Trigonal Pt4GeS5 from first principles

This crystal was built from Sn4GeTe5 (R-3m) by replacing Sn by Pt, then replacing Te by S.

How was it computed?
We optimised the atoms and lattice with plane-wave r2SCAN, keeping the symmetry. For comparison we relaxed it with the hybrid HSE06, PBEsol and the machine-learned potential PET-OMat-S.

Computing times, on virtual CPUs of a shared AMD EPYC server
Method | k-points | One run
r2SCAN | 11×11×11 | 3.1 min on 1 CPU
PBEsol | 11×11×11 | 1.8 min on 1 CPU
r2SCAN+SOC | 11×11×11 | 2.1 min on 4 CPUs
HSE06 | 10×10×10 | 82 s on 16 CPUs
PET-OMat-S | n/a | under 1 s on 1 CPU
One run is the wall time to compute the 10-atom cell from scratch, at fixed geometry with those k-points, plus any analysis of its bands, orbitals and charges, which differs between methods.

A machine-learned potential finds that this structure, once disturbed, distorts and gains at least 266 meV per atom. The formation energy's elemental references include the S8 molecule. HSE06 tends to make a metal's bands too wide and its moments too large, so a GGA is often nearer to measurement. The density of states is a broadened average over interpolated bands, and can be 20% or more from the value at the Fermi level itself.

What does the calculation predict?
Formation energy (eV/atom): r2SCAN gives −0.071, HSE06 gives −0.012, PBEsol gives −0.105, PET-OMat-S gives 0.011
Volume per atom (Å³): r2SCAN gives 16.20, HSE06 gives 15.98, PBEsol gives 15.80, PET-OMat-S gives 16.55
Bulk modulus (GPa): PET-OMat-S gives 114
Density of states at E_F (states/eV per atom): r2SCAN gives 0.43, HSE06 gives 0.40, PBEsol gives 0.45

It has no band gap in r2SCAN, and the states at the Fermi level are mainly Pt d and S p. It has none in HSE06 either.

What is known of its stability?
At 0 K, PET-OMat-S finds it unstable, with imaginary vibration at the zone centre (down to 111i cm⁻¹).

Where are the atoms?
Trigonal, R-3m (No. 166, hexagonal axes), with a = 3.606 Å, c = 43.152 Å
Ge 3a (0, 0, 0)
Pt 6c (0, 0, 0.1994), 6c (0, 0, 0.4011)
S 3b (0, 0, 1/2), 6c (0, 0, 0.1012), 6c (0, 0, 0.2971)